Crystal record: Ru3CuZn4 (Cmcm)

Ru3CuZn4 was built from Ir3CuZn4 (I4/mmm) by rearranging the Cu and Ir atoms into a pattern of space group Cmcm, then replacing Ir by Ru.

We optimised the atoms and lattice with plane-wave r2SCAN in VASP, keeping the symmetry. For comparison we relaxed it with the machine-learned potential PET-OMat-S.

Computing times, on virtual CPUs of a shared AMD EPYC server
Method | k-points | One run
r2SCAN (VASP) | 6×6×6 | not given
PET-OMat-S | n/a | under 1 s on 1 CPU
PBEsol+DMFT (w2dynamics) | 6×6×6 | 11 min on 16 CPUs
One run is the wall time to compute the 16-atom cell from scratch, at fixed geometry with those k-points, plus any analysis of its bands, orbitals and charges, which differs between methods. DMFT's k-points and times are for primitive cells, which can have fewer atoms, and one run covers its bands and all the iterations of its loop.

The density of states is a broadened average over interpolated bands, and can be 20% or more from the value at the Fermi level itself.

Orthorhombic, Cmcm (No. 63), with a = 6.231 Å, b = 11.719 Å, c = 5.797 Å
Cu 4c (0, 0.1259, 1/4)
Ru 4c (0, 0.3812, 1/4), 4c (0, 0.6216, 1/4), 4c (0, 0.1272, 3/4)
Zn 8e (0.239, 0, 0), 8d (1/4, 1/4, 0)

At 0 K, PET-OMat-S finds it unstable, with imaginary vibration at the zone centre (down to 34i cm⁻¹). In r2SCAN it is unstable against its elements.

Property | r2SCAN | PET-OMat-S
Formation energy (eV/atom) | 0.045 | 0.058
Volume per atom (Å³) | 13.23 | 13.65
Bulk modulus (GPa) | n/a | 158
Density of states within 0.4 eV of E_F (states/eV per atom) | 0.96 | n/a

It has no band gap in r2SCAN, and the states at the Fermi level are mainly Ru d. Dynamical mean-field theory (PBEsol+DMFT in w2dynamics; U = 4.7 eV and J = 0.62 eV on Ru d) describes the paramagnet at 600 K. Such results depend on U and J. The paramagnet is a Fermi liquid. It has a mass enhancement of 1.4 and no large unscreened d moment.